Relaxed structures: In3Ga3As4Sb2

One point defect at a time was put into In3Ga3As4Sb2: Sb-on-Ga antisite (site 1 of 3); Sb-on-Ga antisite (site 3 of 3); In vacancy (site 2 of 3). The perfect cell has 24 atoms. Its lattice was held, and the atoms relaxed.

In3Ga3As4Sb2 (Pmm2), relaxed in r2SCAN:
{"group": "Pmm2", "cell": {"a": 4.266, "b": 4.271, "c": 18.196}, "sites": [["As", "1a", 0, 0, 0.3516], ["As", "1a", 0, 0, 0.6686], ["As", "1a", 0, 0, 0.9858], ["As", "1d", 0.5, 0.5, 0.4976], ["Ga", "1b", 0, 0.5, 0.9123], ["Ga", "1c", 0.5, 0, 0.4248], ["Ga", "1c", 0.5, 0, 0.7421], ["In", "1b", 0, 0.5, 0.2662], ["In", "1b", 0, 0.5, 0.5831], ["In", "1c", 0.5, 0, 0.0718], ["Sb", "1d", 0.5, 0.5, 0.1688], ["Sb", "1d", 0.5, 0.5, 0.8272]]}

In3Ga3As4Sb2 (Pmm2), relaxed in PBEsol:
{"group": "Pmm2", "cell": {"a": 4.255, "b": 4.26, "c": 18.102}, "sites": [["As", "1a", 0, 0, 0.3515], ["As", "1a", 0, 0, 0.6686], ["As", "1a", 0, 0, 0.986], ["As", "1d", 0.5, 0.5, 0.4975], ["Ga", "1b", 0, 0.5, 0.9125], ["Ga", "1c", 0.5, 0, 0.4247], ["Ga", "1c", 0.5, 0, 0.7421], ["In", "1b", 0, 0.5, 0.2661], ["In", "1b", 0, 0.5, 0.583], ["In", "1c", 0.5, 0, 0.0719], ["Sb", "1d", 0.5, 0.5, 0.1689], ["Sb", "1d", 0.5, 0.5, 0.8272]]}

In3Ga3As4Sb2 (Pmm2), relaxed in r2SCAN+rVV10:
{"group": "Pmm2", "cell": {"a": 4.247, "b": 4.253, "c": 18.11}, "sites": [["As", "1a", 0, 0, 0.3518], ["As", "1a", 0, 0, 0.6687], ["As", "1a", 0, 0, 0.9857], ["As", "1d", 0.5, 0.5, 0.4975], ["Ga", "1b", 0, 0.5, 0.9123], ["Ga", "1c", 0.5, 0, 0.4248], ["Ga", "1c", 0.5, 0, 0.7421], ["In", "1b", 0, 0.5, 0.2663], ["In", "1b", 0, 0.5, 0.5831], ["In", "1c", 0.5, 0, 0.0717], ["Sb", "1d", 0.5, 0.5, 0.1689], ["Sb", "1d", 0.5, 0.5, 0.8271]]}

A neutral Sb-on-Ga antisite (site 1 of 3) in In3Ga3As4Sb2 (Pmm2), 24-atom cell, relaxed in r2SCAN:
24
Lattice="-4.2661 4.2711 0 -4.2661 -4.2711 0 4.2661 0 18.1956" pbc="T T T"
In -6.399 0 1.186
In -2.133 0 1.318
Sb -2.133 -2.192 2.997
Sb -2.133 2.192 2.997
In -4.266 -2.136 4.739
In -4.266 2.136 4.739
As -4.059 0 6.261
As -0.207 0 6.261
Sb -6.399 0 7.721
Ga -2.133 0 7.74
As -2.133 -1.948 9.19
As -2.133 1.948 9.19
In 0 -2.136 10.714
In 0 2.136 10.714
As -4.301 0 12.242
As 0.035 0 12.242
Ga -2.133 0 13.517
Ga 2.133 0 13.595
Sb -2.133 -2.114 15.076
Sb -2.133 2.114 15.076
Ga 0 -2.136 16.601
Ga 0 2.136 16.601
As -4.301 0 17.912
As 0.035 0 17.912

A neutral Sb-on-Ga antisite (site 1 of 3) in In3Ga3As4Sb2 (Pmm2), 24-atom cell, relaxed in PBEsol:
24
Lattice="-4.2546 4.2598 0 -4.2546 -4.2598 0 4.2546 0 18.1018" pbc="T T T"
In -6.382 0 1.176
In -2.127 0 1.318
Sb -2.127 -2.188 2.984
Sb -2.127 2.188 2.984
In -4.255 -2.13 4.715
In -4.255 2.13 4.715
As -4.058 0 6.232
As -0.197 0 6.232
Sb -6.382 0 7.675
Ga -2.127 0 7.703
As -2.127 -1.958 9.136
As -2.127 1.958 9.136
In 0 -2.13 10.658
In 0 2.13 10.658
As -4.286 0 12.177
As 0.031 0 12.177
Ga -2.127 0 13.444
Ga 2.127 0 13.525
Sb -2.127 -2.106 14.999
Sb -2.127 2.106 14.999
Ga 0 -2.13 16.52
Ga 0 2.13 16.52
As -4.293 0 17.822
As 0.038 0 17.822

A neutral Sb-on-Ga antisite (site 3 of 3) in In3Ga3As4Sb2 (Pmm2), 24-atom cell, relaxed in r2SCAN:
24
Lattice="-4.2661 4.2711 0 -4.2661 -4.2711 0 4.2661 0 18.1956" pbc="T T T"
In -6.553 -0.001 1.419
In -2.287 0.011 1.419
Sb -2.088 -2.131 3.143
Sb -2.242 2.14 3.169
In -4.282 -2.131 4.821
In -4.298 2.14 4.992
As -4.279 -0.038 6.435
As -0.013 0.048 6.435
Ga -6.406 -0.004 7.736
Ga -2.14 0.014 7.736
As -2.104 -2.131 9.022
As -2.139 2.14 9.053
In 0.031 2.14 10.536
In 0.001 -2.131 10.586
As -4.221 -0.012 12.105
As 0.045 0.022 12.105
Ga -2.083 0.033 13.395
Ga 2.183 -0.023 13.395
Sb -2.015 -2.131 14.867
Sb -2.154 2.14 15.002
Ga -0.019 -2.131 16.554
Sb 0.089 2.14 16.787
As -0.149 -3.977 18.096
As -0.149 -0.284 18.096

A neutral Sb-on-Ga antisite (site 3 of 3) in In3Ga3As4Sb2 (Pmm2), 24-atom cell, relaxed in PBEsol:
24
Lattice="-4.2546 4.2598 0 -4.2546 -4.2598 0 4.2546 0 18.1018" pbc="T T T"
In -6.595 -0.003 1.411
In -2.34 0.013 1.411
Sb -2.06 -2.125 3.116
Sb -2.238 2.135 3.152
In -4.253 -2.125 4.775
In -4.277 2.135 4.98
As -4.268 -0.047 6.397
As -0.013 0.057 6.397
Ga -6.389 -0.008 7.694
Ga -2.134 0.018 7.694
As -2.091 -2.125 8.967
As -2.127 2.135 9.012
In 0.002 -2.125 10.531
In 0.046 2.135 10.485
As -4.197 -0.008 12.046
As 0.058 0.017 12.046
Ga -2.064 0.046 13.329
Ga 2.191 -0.036 13.329
Sb -2.01 -2.125 14.776
Sb -2.1 2.135 14.952
Ga -0.01 -2.125 16.442
Sb 0.133 2.135 16.742
As -0.203 -3.959 17.998
As -0.203 -0.291 17.998

A neutral In vacancy (site 2 of 3) in In3Ga3As4Sb2 (Pmm2), 24-atom cell, relaxed in r2SCAN:
23
Lattice="-4.2661 4.2711 0 -4.2661 -4.2711 0 4.2661 0 18.1956" pbc="T T T"
In -2.329 -0.166 1.416
In -6.595 0.165 1.416
Sb -1.705 2.135 3.035
Sb -3.094 -2.136 3.438
In -3.565 2.135 5.308
As -4.13 -0.239 6.177
As 0.136 0.238 6.177
Ga -2 -0.051 7.563
Ga -6.266 0.05 7.563
As -2.064 2.135 8.921
As -2.039 -2.136 8.984
In 0.084 -2.136 10.538
In 0.045 2.135 10.506
As -4.274 -0.012 12.122
As -0.008 0.011 12.122
Ga -2.161 0.005 13.481
Ga 2.106 -0.006 13.481
Sb -2.197 -2.136 15.051
Sb -2.242 2.135 15.081
Ga -0.082 2.135 16.59
Ga -0.13 -2.136 16.691
As 4.096 -0.066 18.004
As -0.17 0.065 18.004

A neutral In vacancy (site 2 of 3) in In3Ga3As4Sb2 (Pmm2), 24-atom cell, relaxed in PBEsol:
23
Lattice="-4.2546 4.2598 0 -4.2546 -4.2598 0 4.2546 0 18.1018" pbc="T T T"
In -2.315 -0.21 1.457
In -6.569 0.209 1.457
Sb -1.706 2.129 3.023
Sb -3.119 -2.131 3.537
In -3.554 2.129 5.267
As -4.122 -0.271 6.08
As 0.132 0.269 6.08
Ga -6.252 0.044 7.479
Ga -1.998 -0.045 7.479
As -2.069 2.129 8.837
As -2.032 -2.131 8.899
In 0.042 2.129 10.423
In 0.078 -2.131 10.469
As -4.26 -0.016 12.047
As -0.005 0.015 12.047
Ga -2.15 0.009 13.411
Ga 2.105 -0.011 13.411
Sb -2.182 -2.131 14.98
Sb -2.234 2.129 15.025
Ga -0.068 2.129 16.527
Ga -0.131 -2.131 16.639
As 4.091 -0.065 17.952
As -0.163 0.064 17.952

A neutral In vacancy (site 2 of 3) in In3Ga3As4Sb2 (Pmm2), 24-atom cell, relaxed in r2SCAN+rVV10:
23
Lattice="-4.2473 4.2534 0 -4.2473 -4.2534 0 4.2473 0 18.1099" pbc="T T T"
In -2.295 -0.173 1.432
In -6.542 0.172 1.432
Sb -1.681 2.126 3.041
Sb -3.054 -2.127 3.466
In -3.588 2.126 5.265
As -4.136 -0.252 6.12
As 0.111 0.25 6.12
Ga -6.26 0.047 7.507
Ga -2.013 -0.048 7.507
As -2.041 -2.127 8.923
As -2.071 2.126 8.861
In 0.034 2.126 10.445
In 0.072 -2.127 10.482
As -4.257 -0.014 12.061
As -0.01 0.013 12.061
Ga -2.149 0.007 13.417
Ga 2.098 -0.008 13.417
Sb -2.175 -2.127 14.983
Sb -2.224 2.126 15.019
Ga -0.067 2.126 16.52
Ga -0.119 -2.127 16.629
As 4.098 -0.066 17.936
As -0.149 0.065 17.936
